Relaxed structures: TaNbInC

In TaNbInC, one Ta atom in 8 was replaced by Zr or W. All runs used one cell of 32 atoms, in which the atoms and the lattice relaxed.

TaNbInC (P-6m2), relaxed in PBEsol:
{"group": "P-6m2", "cell": {"a": 3.154, "c": 14.29}, "sites": [["C", "2h", "1/3", "2/3", 0.2515], ["In", "1b", 0, 0, 0.5], ["In", "1e", "2/3", "1/3", 0], ["Nb", "2g", 0, 0, 0.1679], ["Ta", "2i", "2/3", "1/3", 0.3334]]}

TaNbInC (P-6m2), relaxed in r2SCAN+D3(BJ)+SOC:
{"group": "P-6m2", "cell": {"a": 3.152, "c": 14.368}, "sites": [["C", "2h", "1/3", "2/3", 0.252], ["In", "1b", 0, 0, 0.5], ["In", "1e", "2/3", "1/3", 0], ["Nb", "2g", 0, 0, 0.1673], ["Ta", "2i", "2/3", "1/3", 0.3341]]}

TaNbInC (P-6m2), relaxed in HSE06:
{"group": "P-6m2", "cell": {"a": 3.166, "c": 14.347}, "sites": [["C", "2i", "2/3", "1/3", 0.2513], ["In", "1b", 0, 0, 0.5], ["In", "1c", "1/3", "2/3", 0], ["Nb", "2g", 0, 0, 0.1685], ["Ta", "2h", "1/3", "2/3", 0.3326]]}

Zr substituting for Ta in TaNbInC (P-6m2), 1 in 8, relaxed in r2SCAN:
{"group": "P3m1", "cell": {"a": 6.359, "c": 14.46}, "sites": [["C", "1b", "1/3", "2/3", 0.2518], ["C", "1b", "1/3", "2/3", 0.7482], ["C", "3d", 0.3325, 0.1662, 0.7486], ["C", "3d", 0.338, 0.169, 0.2497], ["In", "1a", 0, 0, 0.9995], ["In", "1c", "2/3", "1/3", 0.4997], ["In", "3d", 0.0011, 0.5005, 0.9992], ["In", "3d", 0.1701, 0.3401, 0.5026], ["Nb", "1c", "2/3", "1/3", 0.1645], ["Nb", "1c", "2/3", "1/3", 0.8326], ["Nb", "3d", 0.1665, 0.333, 0.1672], ["Nb", "3d", 0.1666, 0.3331, 0.8319], ["Ta", "1a", 0, 0, 0.6664], ["Ta", "3d", 0.5006, 0.0011, 0.6682], ["Ta", "3d", 0.5012, 0.0024, 0.3319], ["Zr", "1a", 0, 0, 0.3391]]}

Zr substituting for Ta in TaNbInC (P-6m2), 1 in 8, relaxed in PBEsol:
{"group": "P3m1", "cell": {"a": 6.323, "c": 14.344}, "sites": [["C", "1b", "1/3", "2/3", 0.2511], ["C", "1b", "1/3", "2/3", 0.7489], ["C", "3d", 0.3326, 0.1663, 0.7492], ["C", "3d", 0.3375, 0.1687, 0.2493], ["In", "1a", 0, 0, 0.9996], ["In", "1c", "2/3", "1/3", 0.4997], ["In", "3d", 0.001, 0.5005, 0.9993], ["In", "3d", 0.1698, 0.3396, 0.5024], ["Nb", "1c", "2/3", "1/3", 0.1646], ["Nb", "1c", "2/3", "1/3", 0.8327], ["Nb", "3d", 0.1665, 0.333, 0.1671], ["Nb", "3d", 0.1666, 0.3332, 0.8321], ["Ta", "1a", 0, 0, 0.6667], ["Ta", "3d", 0.5004, 0.0009, 0.6682], ["Ta", "3d", 0.501, 0.002, 0.3318], ["Zr", "1a", 0, 0, 0.3385]]}

Zr substituting for Ta in TaNbInC (P-6m2), 1 in 8, relaxed in r2SCAN+D3(BJ)+SOC:
{"group": "P3m1", "cell": {"a": 6.325, "c": 14.404}, "sites": [["C", "1b", "1/3", "2/3", 0.2518], ["C", "1b", "1/3", "2/3", 0.7483], ["C", "3d", 0.3325, 0.1663, 0.7488], ["C", "3d", 0.338, 0.169, 0.2497], ["In", "1a", 0, 0, 0.9993], ["In", "1c", "2/3", "1/3", 0.4997], ["In", "3d", 0.0011, 0.5005, 0.9991], ["In", "3d", 0.17, 0.34, 0.5025], ["Nb", "1c", "2/3", "1/3", 0.164], ["Nb", "1c", "2/3", "1/3", 0.8333], ["Nb", "3d", 0.1666, 0.3331, 0.1666], ["Nb", "3d", 0.1666, 0.3331, 0.8326], ["Ta", "1a", 0, 0, 0.6659], ["Ta", "3d", 0.5006, 0.0012, 0.6677], ["Ta", "3d", 0.5012, 0.0023, 0.3325], ["Zr", "1a", 0, 0, 0.3394]]}

Zr substituting for Ta in TaNbInC (P-6m2), 1 in 8, relaxed in HSE06:
{"group": "P3m1", "cell": {"a": 6.345, "c": 14.408}, "sites": [["C", "1b", "1/3", "2/3", 0.2509], ["C", "1b", "1/3", "2/3", 0.749], ["C", "3d", 0.3325, 0.1662, 0.7494], ["C", "3d", 0.3372, 0.1686, 0.2491], ["In", "1a", 0, 0, 0.9994], ["In", "1c", "2/3", "1/3", 0.4997], ["In", "3d", 0.0009, 0.5005, 0.9992], ["In", "3d", 0.1698, 0.3396, 0.5026], ["Nb", "1c", "2/3", "1/3", 0.1648], ["Nb", "1c", "2/3", "1/3", 0.8321], ["Nb", "3d", 0.1664, 0.3329, 0.1676], ["Nb", "3d", 0.1666, 0.3331, 0.8315], ["Ta", "1a", 0, 0, 0.6674], ["Ta", "3d", 0.5005, 0.001, 0.6691], ["Ta", "3d", 0.5012, 0.0024, 0.331], ["Zr", "1a", 0, 0, 0.3379]]}

W substituting for Ta in TaNbInC (P-6m2), 1 in 8, relaxed in r2SCAN:
{"group": "P3m1", "cell": {"a": 6.323, "c": 14.414}, "sites": [["C", "1b", "1/3", "2/3", 0.2523], ["C", "1b", "1/3", "2/3", 0.7479], ["C", "3d", 0.3338, 0.1669, 0.7476], ["C", "3d", 0.3339, 0.167, 0.2531], ["In", "1a", 0, 0, 0.0003], ["In", "1c", "2/3", "1/3", 0.5001], ["In", "3d", 0.1648, 0.3296, 0.4986], ["In", "3d", 0.5, 0.0001, 0.0005], ["Nb", "1c", "2/3", "1/3", 0.1684], ["Nb", "1c", "2/3", "1/3", 0.8319], ["Nb", "3d", 0.1665, 0.333, 0.1687], ["Nb", "3d", 0.1668, 0.3336, 0.8324], ["Ta", "1a", 0, 0, 0.6667], ["Ta", "3d", 0.0007, 0.5004, 0.6653], ["Ta", "3d", 0.001, 0.5005, 0.3343], ["W", "1a", 0, 0, 0.3313]]}

W substituting for Ta in TaNbInC (P-6m2), 1 in 8, relaxed in PBEsol:
{"group": "P3m1", "cell": {"a": 6.291, "c": 14.296}, "sites": [["C", "1b", "1/3", "2/3", 0.2517], ["C", "1b", "1/3", "2/3", 0.7484], ["C", "3d", 0.3334, 0.1667, 0.2525], ["C", "3d", 0.3338, 0.1669, 0.7482], ["In", "1a", 0, 0, 0.0002], ["In", "1c", "2/3", "1/3", 0.5001], ["In", "3d", 0.1648, 0.3296, 0.4987], ["In", "3d", 0.5001, 0.0001, 0.0004], ["Nb", "1c", "2/3", "1/3", 0.1683], ["Nb", "1c", "2/3", "1/3", 0.8319], ["Nb", "3d", 0.1666, 0.3332, 0.1684], ["Nb", "3d", 0.1667, 0.3335, 0.8323], ["Ta", "1a", 0, 0, 0.6669], ["Ta", "3d", 0.0006, 0.5003, 0.6657], ["Ta", "3d", 0.0009, 0.5004, 0.3342], ["W", "1a", 0, 0, 0.3311]]}

W substituting for Ta in TaNbInC (P-6m2), 1 in 8, relaxed in r2SCAN+D3(BJ)+SOC:
{"group": "P3m1", "cell": {"a": 6.292, "c": 14.351}, "sites": [["C", "1b", "1/3", "2/3", 0.2521], ["C", "1b", "1/3", "2/3", 0.748], ["C", "3d", 0.3338, 0.1669, 0.7477], ["C", "3d", 0.3339, 0.167, 0.2529], ["In", "1a", 0, 0, 0.0003], ["In", "1c", "2/3", "1/3", 0.5], ["In", "3d", 0.1648, 0.3296, 0.4986], ["In", "3d", 0.5, 0.0001, 0.0005], ["Nb", "1c", "2/3", "1/3", 0.1679], ["Nb", "1c", "2/3", "1/3", 0.8326], ["Nb", "3d", 0.1665, 0.333, 0.1682], ["Nb", "3d", 0.1667, 0.3335, 0.8329], ["Ta", "1a", 0, 0, 0.6662], ["Ta", "3d", 0.0006, 0.5003, 0.6649], ["Ta", "3d", 0.001, 0.5005, 0.3346], ["W", "1a", 0, 0, 0.3317]]}

W substituting for Ta in TaNbInC (P-6m2), 1 in 8, relaxed in HSE06:
{"group": "P3m1", "cell": {"a": 6.311, "c": 14.352}, "sites": [["C", "1b", "1/3", "2/3", 0.2516], ["C", "1b", "1/3", "2/3", 0.7486], ["C", "3d", 0.3338, 0.1669, 0.7484], ["C", "3d", 0.3342, 0.1671, 0.2523], ["In", "1a", 0, 0, 0], ["In", "1c", "2/3", "1/3", 0.5003], ["In", "3d", 0.1647, 0.3293, 0.4985], ["In", "3d", 0.5001, 0.0001, 0.0005], ["Nb", "1c", "2/3", "1/3", 0.1687], ["Nb", "1c", "2/3", "1/3", 0.8311], ["Nb", "3d", 0.1664, 0.3329, 0.1691], ["Nb", "3d", 0.1669, 0.3338, 0.8317], ["Ta", "1a", 0, 0, 0.6679], ["Ta", "3d", 0.0008, 0.5004, 0.6664], ["Ta", "3d", 0.0009, 0.5004, 0.3336], ["W", "1a", 0, 0, 0.3303]]}
